Relaxed structures: V4C

In V4C, every V atom was replaced by Ti or Mo. Each began in the structure of V4C, and the atoms and the lattice relaxed within its symmetry.

Mo4C (I41/amd), unstable to distortion according to a learned potential, relaxed in r2SCAN:
{"group": "I4_1/amd", "origin": 2, "cell": {"a": 6.935, "c": 5.747}, "sites": [["C", "4b", 0, 0.25, 0.375], ["Mo", "16h", 0, 0.0468, 0.7257]]}

Mo4C (I41/amd), unstable to distortion according to a learned potential, relaxed in PBEsol:
{"group": "I4_1/amd", "origin": 2, "cell": {"a": 6.903, "c": 5.692}, "sites": [["C", "4b", 0, 0.25, 0.375], ["Mo", "16h", 0, 0.0464, 0.725]]}

Ti4C (I41/amd), held on the lattice of V4C, relaxed in r2SCAN:
{"group": "I4_1/amd", "origin": 2, "cell": {"a": 6.557, "c": 5.484}, "sites": [["C", "4b", 0, 0.25, 0.375], ["Ti", "16h", 0, 0.0558, 0.7099]]}

Ti4C (I41/amd), held on the lattice of V4C, relaxed in PBEsol:
{"group": "I4_1/amd", "origin": 2, "cell": {"a": 6.519, "c": 5.443}, "sites": [["C", "4b", 0, 0.25, 0.375], ["Ti", "16h", 0, 0.0561, 0.7092]]}
